Relaxed structures: YSi2

The amount of Re in YSi2 was varied, by putting it in place of one Y atom in cells of 24 and 12 atoms. In each cell the atoms and the lattice relaxed.

YSi2 (P6/mmm), relaxed in HISS:
{"group": "P6/mmm", "cell": {"a": 4.046, "c": 3.982}, "sites": [["Si", "2d", "1/3", "2/3", 0.5], ["Y", "1a", 0, 0, 0]]}

Re substituting for Y in YSi2 (P6/mmm), 12.5% Re, relaxed in r2SCAN:
24
Lattice="0.0256 0.0163 7.8595 8.2979 0.3645 0.0286 -3.8351 6.7905 0.0014" pbc="T T T"
Y 4.166 0.287 0.064
Si 6.995 0.404 0.099
Re 0.974 0.759 0.095
Y 6.187 3.518 0.11
Y 2.275 3.672 0.128
Si -2.053 5.765 1.771
Si 0.022 2.309 1.981
Si 0.116 4.715 1.962
Si 2.212 1.374 2.104
Si 4.225 4.798 2.109
Si 2.246 6.062 2.13
Si 4.323 2.445 2.176
Y 0.102 0.072 4.013
Y -1.918 3.443 3.989
Y 2.031 3.558 4.038
Y 0.117 6.855 4.055
Si 6.201 1.416 5.784
Si 2.2 1.351 5.927
Si 4.187 2.556 5.861
Si 4.321 4.848 5.991
Si 2.222 5.866 5.957
Si 0.066 2.308 6.132
Si 0.078 4.668 6.091
Si -2.02 5.779 6.286

Re substituting for Y in YSi2 (P6/mmm), 12.5% Re, relaxed in PBEsol:
24
Lattice="0.022 0.0129 7.6689 8.3046 0.3671 0.0239 -3.8344 6.7525 0.0002" pbc="T T T"
Y 4.183 0.308 0.056
Si 7.008 0.35 0.121
Re 0.96 0.75 0.089
Y 6.184 3.479 0.102
Y 2.287 3.665 0.123
Si -2.052 5.716 1.705
Si 0.001 2.283 1.929
Si 0.116 4.69 1.878
Si 2.223 1.376 2.065
Si 4.364 2.411 2.15
Si 4.218 4.778 2.058
Si 2.238 6.064 2.142
Y 0.138 0.082 3.921
Y -1.894 3.458 3.895
Y 2.008 3.549 3.926
Y 0.076 6.784 3.955
Si 6.206 1.406 5.609
Si 4.194 2.553 5.669
Si 2.208 1.36 5.767
Si 2.204 5.826 5.763
Si 4.322 4.848 5.865
Si 0.051 2.289 5.968
Si 0.081 4.641 5.978
Si -2.004 5.741 6.148

Re substituting for Y in YSi2 (P6/mmm), 12.5% Re, relaxed in HSE06:
24
Lattice="0.0222 0.0166 7.7973 8.3205 0.3933 0.0247 -3.8205 6.7552 0.0032" pbc="T T T"
Y 4.204 0.322 0.06
Si 7.035 0.417 0.119
Re 0.989 0.756 0.087
Y 6.189 3.495 0.109
Y 2.302 3.672 0.128
Si -2.049 5.724 1.727
Si 0.026 2.301 1.949
Si 0.128 4.708 1.918
Si 2.223 1.379 2.086
Si 4.238 4.804 2.094
Si 2.268 6.071 2.145
Si 4.342 2.447 2.179
Y 0.142 0.094 3.989
Y -1.897 3.444 3.956
Y 2.013 3.554 3.999
Y 0.108 6.804 4.022
Si 6.225 1.428 5.72
Si 4.206 2.563 5.777
Si 2.219 1.362 5.877
Si 4.347 4.855 5.944
Si 2.243 5.852 5.891
Si 0.075 2.306 6.089
Si 0.087 4.658 6.075
Si -2.009 5.743 6.265

Re substituting for Y in YSi2 (P6/mmm), 12.5% Re, relaxed in HISS:
24
Lattice="0.0231 0.0179 7.818 8.2719 0.3858 0.026 -3.8032 6.7359 0.0039" pbc="T T T"
Y 4.172 0.316 0.06
Si 6.992 0.404 0.107
Re 0.989 0.753 0.086
Y 6.15 3.481 0.113
Y 2.285 3.653 0.129
Si -2.039 5.715 1.737
Si 0.127 4.691 1.93
Si 0.033 2.299 1.956
Si 2.207 1.373 2.091
Si 4.212 4.786 2.098
Si 2.248 6.044 2.134
Si 4.308 2.443 2.184
Y 0.133 0.095 4
Y -1.891 3.433 3.967
Y 2.003 3.542 4.013
Y 0.11 6.785 4.034
Si 6.188 1.421 5.748
Si 4.182 2.551 5.802
Si 2.204 1.355 5.893
Si 2.231 5.835 5.919
Si 4.318 4.83 5.953
Si 0.078 2.301 6.11
Si 0.079 4.641 6.087
Si -2.004 5.73 6.28

Re substituting for Y in YSi2 (P6/mmm), 25% Re, relaxed in r2SCAN:
12
Lattice="-3.9066 0.2157 -3.8409 3.9057 0.0071 -3.8403 0.154 -7.3991 4.0381" pbc="T T T"
Si -0.054 -2.483 -5.578
Re -0.031 -6.401 -3.854
Y -0.183 -0.077 -3.823
Y 1.827 -3.802 -3.675
Si 2.585 -1.076 -2.886
Si 1.707 -6.465 -1.957
Si -2.083 -6.157 -1.692
Si -0.096 -4.901 -1.699
Si -1.595 -1.313 -1.512
Si 0.896 -1.331 -1.049
Y 1.901 -3.919 0.207
Si -0.207 -5.054 1.97

Re substituting for Y in YSi2 (P6/mmm), 25% Re, relaxed in PBEsol:
12
Lattice="-3.8843 0.2588 -3.7724 3.8846 0.0116 -3.7728 0.1895 -7.383 4.0129" pbc="T T T"
Si -0.025 -2.415 -5.465
Y -0.115 -0.059 -3.756
Y 1.82 -3.75 -3.576
Si 2.547 -1.068 -2.806
Si 1.719 -6.43 -1.939
Si -2.031 -6.102 -1.584
Si -0.058 -4.826 -1.617
Si -1.592 -1.314 -1.532
Si 0.89 -1.356 -0.934
Re 3.824 -6.604 0.001
Y 1.944 -3.902 0.238
Si -0.173 -5.027 1.924

Re substituting for Y in YSi2 (P6/mmm), 25% Re, relaxed in HSE06:
12
Lattice="-4.0259 0.2482 -3.8752 3.9235 -0.0084 -3.7723 0.2572 -7.3167 4.0413" pbc="T T T"
Si -0.129 -2.472 -5.578
Y -0.046 -0.091 -3.8
Y 1.768 -3.7 -3.613
Si 2.599 -1.049 -2.746
Si 1.673 -6.51 -2.187
Si -2.118 -6.006 -1.635
Si -0.075 -4.863 -1.623
Si -1.578 -1.209 -1.556
Si 0.986 -1.261 -0.888
Re 3.914 -6.563 0.04
Y 1.977 -3.878 0.269
Si -0.251 -5.045 1.931

Re substituting for Y in YSi2 (P6/mmm), 25% Re, relaxed in HISS:
12
Lattice="-4.041 0.2374 -3.8852 3.9154 -0.0059 -3.7585 0.258 -7.2813 4.0327" pbc="T T T"
Si -0.167 -2.487 -5.582
Y -0.038 -0.106 -3.79
Y 1.727 -3.673 -3.608
Si 2.61 -1.039 -2.732
Si 1.647 -6.493 -2.213
Si -2.135 -5.978 -1.645
Si -0.091 -4.863 -1.617
Si -1.573 -1.175 -1.549
Si 1.01 -1.231 -0.891
Re 3.911 -6.528 0.045
Y 1.968 -3.863 0.273
Si -0.276 -5.037 1.918
